HfNi2P2 (P-3m1)

HfNi2P2 was derived from TaNi2P2 (P-3m1) by replacing Ta by Hf.

Method
Structure relaxed by r2SCAN in our DFT code. Relaxed separately: the hybrid HSE06 (our DFT code).

Computing times, on virtual CPUs of a shared AMD EPYC server
Method | k-points | One run
r2SCAN (our DFT code) | 11×11×6 | 40 s on 1 CPU
r2SCAN+rVV10 (our DFT code) | 11×11×6 | 36 s on 1 CPU
mBEEF (VASP) | 11×11×6 | not given
HSE06 (our DFT code) | 9×9×5 | 85 s on 4 CPUs
PBEsol+DMFT (w2dynamics) | 16×16×8 | not given
One run is the wall time to compute the 5-atom cell from scratch, at fixed geometry with those k-points, plus any analysis of its bands, orbitals and charges, which differs between methods. DMFT's k-points and times are for primitive cells, which can have fewer atoms, and one run covers its bands and all the iterations of its loop.

The properties listed below are for a state with no moment on Ni. The formation energy's elemental references include orthorhombic P. The plasma energy is the unscreened one, from the bands' slopes on the Fermi surface, which was sampled on a fine grid of its own, and not on the k-mesh. It is not the plasmon's energy, which is shifted by transitions between bands. Among metals that have been measured, Drude fits to optical data mostly come within 10% of such values for simple and noble metals. They are up to about 40% lower for transition metals and their compounds, and lower still for strongly correlated ones. The mean over directions is a root mean square. Spin-orbit coupling can matter with Hf: in tests on metals with 5d elements, it lowered the plasma energy by 5% typically and 17% at most. The resistivity is only the part that phonons cause in a perfect, ordered crystal, by the Boltzmann equation with harmonic phonons and no thermal expansion. In tests, half of 74 compounds measured 1.1 to 2 times r2SCAN's value, or 1.2 to 2.1 times PBEsol's, in part from their defects. A quarter measured more, carbides often several times as much, and a few about a third less than was computed. Spin-orbit coupling is left out, and can matter with Hf: in tests with Ta, W, Re, Ir and Pt, leaving it out put the resistivity 4 to 36% low. The mean over directions is the inverse of the mean conductivity, and is near a polycrystal's value. HSE06 tends to make a metal's bands too wide and its moments too large, so a GGA is often nearer to measurement.

Structure
The crystal is trigonal (P-3m1). Its primitive cell in extended XYZ format, in Å:
5
Lattice="3.6942 0 0 -1.8471 3.1993 0 0 0 5.9602" pbc="T T T"
P 0 2.133 4.385
P 1.847 1.066 1.575
Ni 0 2.133 2.14
Ni 1.847 1.066 3.82
Hf 0 0 0

Properties
Formation energy (eV/atom): r2SCAN gives −0.936, HSE06 gives −0.926
Volume per atom (Å³): r2SCAN gives 14.09, HSE06 gives 14.13
Resistivity from phonons at 300 K (mean over directions), in μΩ cm: r2SCAN gives 21.9
Drude plasma energy (mean over directions), in eV: r2SCAN gives 5.39

It has no band gap in r2SCAN. It has none in HSE06 either. Dynamical mean-field theory (PBEsol+DMFT in w2dynamics; U = 8.5 eV and J = 0.93 eV on Ni d; a static U of 2 eV on P p) describes the paramagnet at 600 K. Such results depend on U and J, and some true Mott insulators stay metals. The paramagnet is a Fermi liquid. It has a mass enhancement of 1.2 and no large unscreened d moment.

Stability
At 0 K, r2SCAN finds no imaginary vibration in a supercell of 160 atoms.